Relaxed structures: RuNiSi4

In RuNiSi4, one Ru atom in 4 was replaced by Mn, Pd or Pt. All runs used one cell of 24 atoms, in which the atoms and the lattice relaxed.

RuNiSi4 (P4/mmm), relaxed in PBE (Quantum ESPRESSO):
{"group": "P4/mmm", "cell": {"a": 3.872, "c": 5.704}, "sites": [["Ni", "1a", 0, 0, 0], ["Ru", "1d", 0.5, 0.5, 0.5], ["Si", "4i", 0, 0.5, 0.2369]]}

Mn substituting for Ru in RuNiSi4 (P4/mmm), 1 in 4, spin-polarized, relaxed in PBE (Quantum ESPRESSO):
{"group": "I4/mmm", "cell": {"a": 7.748, "c": 11.25}, "sites": [["Mn", "2b", 0, 0, 0.5], ["Ni", "8f", 0.25, 0.25, 0.25], ["Ru", "2a", 0, 0, 0], ["Ru", "4c", 0, 0.5, 0], ["Si", "16n", 0, 0.2444, 0.3718], ["Si", "16n", 0, 0.2502, 0.1322]]}

Pd substituting for Ru in RuNiSi4 (P4/mmm), 1 in 4, relaxed in PBE (Quantum ESPRESSO):
{"group": "I4/mmm", "cell": {"a": 7.801, "c": 11.351}, "sites": [["Ni", "8f", 0.25, 0.25, 0.25], ["Pd", "2b", 0, 0, 0.5], ["Ru", "2a", 0, 0, 0], ["Ru", "4c", 0, 0.5, 0], ["Si", "16n", 0, 0.2493, 0.1296], ["Si", "16n", 0, 0.255, 0.3661]]}

Pt substituting for Ru in RuNiSi4 (P4/mmm), 1 in 4, relaxed in PBE (Quantum ESPRESSO):
{"group": "I4/mmm", "cell": {"a": 7.833, "c": 11.261}, "sites": [["Ni", "8f", 0.25, 0.25, 0.25], ["Pt", "2b", 0, 0, 0.5], ["Ru", "2a", 0, 0, 0], ["Ru", "4c", 0, 0.5, 0], ["Si", "16n", 0, 0.2493, 0.1295], ["Si", "16n", 0, 0.2556, 0.3664]]}
